Mg2Pd4Pt2B (I4/mmm)

This crystal was built from Mg2Pt6B (Fm-3m) by replacing 66.7% of the Pt by Pd in an ordered pattern.

We optimised the atoms and lattice with plane-wave r2SCAN in VASP, keeping the symmetry. We then ran the hybrid HSE06 (VASP) on the result. For comparison we relaxed it with PBEsol (Quantum ESPRESSO) and the machine-learned potential PET-OMat-S.

Computing times, on virtual CPUs of a shared Intel Xeon server
Method | k-points | One run
r2SCAN (VASP) | 7×7×7 | not given
r2SCAN (GPAW) | 7×7×7 | 5.1 min on 8 CPUs
PBEsol (Quantum ESPRESSO) | 7×7×7 | not given
TASK (VASP) | 7×7×7 | not given
LAK (VASP) | 7×7×7 | not given
HSE06 (VASP) | 6×6×6 | not given
sX-LDA (VASP) | 6×6×6 | not given
PET-OMat-S | n/a | under 1 s on 1 CPU
One run is the wall time to compute the 9-atom cell from scratch, at fixed geometry with those k-points, plus any analysis of its bands, orbitals and charges, which differs between methods. HSE06 (VASP) takes its exact exchange from every second k-point along each axis. sX-LDA (VASP) takes its exact exchange from every second k-point along each axis.

HSE06 tends to make a metal's bands too wide and its moments too large, so a GGA is often nearer to measurement. The density of states is a broadened average over interpolated bands, and can be 20% or more from the value at the Fermi level itself.

The crystal is tetragonal (I4/mmm). Its primitive cell in extended XYZ format, in Å:
9
Lattice="0 4.0544 3.993 4.0544 0 3.993 4.0544 4.0544 0" pbc="T T T"
B 0 0 0
Mg 2.027 2.027 1.997
Mg 6.082 6.082 5.99
Pd 2.084 4.054 3.993
Pd 6.025 4.054 3.993
Pd 4.054 2.084 3.993
Pd 4.054 6.025 3.993
Pt 4.054 4.054 2.053
Pt 4.054 4.054 5.933

Property | r2SCAN | HSE06 | PBEsol | PET-OMat-S
Formation energy (eV/atom) | −0.657 | n/a | −0.636 | −0.653
Volume per atom (Å³) | 14.59 | n/a | 14.33 | 14.89
Bulk modulus (GPa) | n/a | n/a | n/a | 152
Density of states within 0.4 eV of E_F (states/eV per atom) | 0.47 | 0.26 | 0.51 | n/a

It has no band gap in r2SCAN, and the states at the Fermi level are mainly Pd d and Pt d. It has none in HSE06 or sX-LDA either.

At 0 K, PET-OMat-S finds no imaginary vibration in a supercell of 72 atoms. Its r2SCAN energy of mixing from Mg2Pt6B and Mg2Pd6B in the Fm-3m structure is −18 meV/atom.